Computed properties of Mn3STe2 (Imm2)

Mn3STe2 was derived from Zn3STe2 (Imm2; itself made from ZnTe by substitution) by replacing Zn by Mn.

Method
VASP relaxed the cell in r2SCAN, with PBE PAW potentials (S, Mn_pv, Te), a 500 eV cutoff, Gaussian smearing of 0.1 eV. That geometry also served for the hybrid HSE06 (VASP). A copy was also relaxed with PBEsol (VASP).

Computing times, on virtual CPUs of a shared Intel Xeon server
Method | k-points | One run
r2SCAN (VASP) | 9×9×9 | not given
r2SCAN (GPAW) | 9×9×9 | 15 min on 8 CPUs
PBEsol (VASP) | 9×9×9 | not given
HSE06 (VASP) | 5×5×5 | not given
PBEsol+DMFT (w2dynamics) | 8×8×8 | not given
One run is the wall time to compute the 6-atom cell from scratch, at fixed geometry with those k-points, plus any analysis of its bands, orbitals and charges, which differs between methods. DMFT's k-points and times are for primitive cells, which can have fewer atoms, and one run covers its bands and all the iterations of its loop.

Spin-orbit coupling is left out of the properties listed below, though the crystal holds Te. The formation energy's elemental references include antiferromagnetic fcc Mn and the S8 molecule. The density of states is a broadened average over interpolated bands, and can be 20% or more from the value at the Fermi level itself. Bulk Mn3STe2 was computed with parallel spins. At its relaxed geometry under PBEsol, one antiparallel start ends about 265 meV per magnetic atom lower, so the moment, gap and stability given are not the ground state's.

Properties
Property | Method and value
Band gap (eV) | r2SCAN gives 0.53, HSE06 gives 1.44, PBEsol gives 0.00
Formation energy (eV/atom) | r2SCAN gives −0.698, PBEsol gives −0.009
Spin moment per atom (μB) | r2SCAN gives 2.50, HSE06 gives 2.50, PBEsol gives 2.39
Volume per atom (Å³) | r2SCAN gives 28.72, PBEsol gives 26.57
Density of states at E_F (states/eV per atom) | PBEsol gives 0.65

In r2SCAN the valence edge is mainly Te p and Mn d; the conduction edge is mainly Mn d. Dynamical mean-field theory (PBEsol+DMFT in w2dynamics; U = 6 eV and J = 0.76 eV on Mn d; a static U of 3 eV on S p and 2 eV on Te p) describes the paramagnet at 600 K. Such results depend on U and J, and a gap is typically 0.6 eV off. The paramagnet is an insulator, whose gap is set by a wide band with few states. It has a gap of about 2.3 eV and unscreened d moments of up to 4.8 μB.

Stability
At 0 K, the machine-learned potential PET-OMat-S finds no imaginary vibration in a supercell of 24 atoms.

Structure
The crystal is orthorhombic (Imm2). Its primitive cell in extended XYZ format, in Å:
6
Lattice="-4.3307 0 0 0 0 -6.0981 2.1653 -6.5248 -3.049" pbc="T T T"
S -2.165 0 -1.557
Mn -2.165 -1.985 -6.231
Mn 0 -4.54 -3.182
Mn 0 0 -2.798
Te -2.165 -4.389 -7.599
Te 0 -2.136 -4.55